Al3Ga3WO12 (R3)

This crystal was derived from In3Ga3WO12 (R3; itself made from In6WO12 by substitution) by replacing In by Al.

Structure relaxed by PBEsol in the program Quantum ESPRESSO. Also run on that structure: the hybrid HSE06@PBE (GPAW) and mBJ (VASP). Relaxed separately: the machine-learned potential PET-MAD-S 1.6+D3(BJ).

Computing times, on virtual CPUs of a shared server
Method | k-points | One run
PBEsol (Quantum ESPRESSO) | 4×4×4 | 1.9 min on 8 CPUs
mBJ (VASP) | 4×4×4 | not given
HSE06@PBE (GPAW) | 2×2×2 | not given
PET-MAD-S 1.6+D3(BJ) | n/a | under 1 s on 1 CPU
One run is the wall time to compute the 19-atom cell from scratch, at fixed geometry with those k-points, plus any analysis of its bands, orbitals and charges, which differs between methods.

Spin-orbit coupling is left out of the properties listed below, though the crystal holds W.

Trigonal, R3 (No. 146, hexagonal axes), with a = 8.762 Å, c = 8.200 Å
O 9b (0.2013, 0.0109, 0.614), 9b (0.2055, 0.2160, 0.389), 9b (0.1844, 0.0044, 0.128), 9b (0.6657, 0.1502, 0.204)
Ga 9b (0.1115, 0.4254, 0.030)
Al 9b (0.0943, 0.6472, 0.303)
W 3a (0, 0, 0.996)

Al has 6 O at 1.85 to 2.03 Å; Ga has 6 O at 1.91 to 2.09 Å; W has 6 O at 1.90 to 1.93 Å.

Property | Method and value
Band gap (eV) | PBEsol gives 3.07, HSE06@PBE gives 4.88, mBJ gives 4.03
Formation energy (eV/atom) | PBEsol gives −2.344
Volume per atom (Å³) | PBEsol gives 9.57, PET-MAD-S 1.6+D3(BJ) gives 9.43
Bulk modulus (GPa) | PET-MAD-S 1.6+D3(BJ) gives 228

In PBEsol the gap is indirect; the valence edge is mainly O p; the conduction edge is mainly W d and O p.

At 0 K, PET-MAD-S 1.6+D3(BJ) finds no imaginary vibration at the zone centre.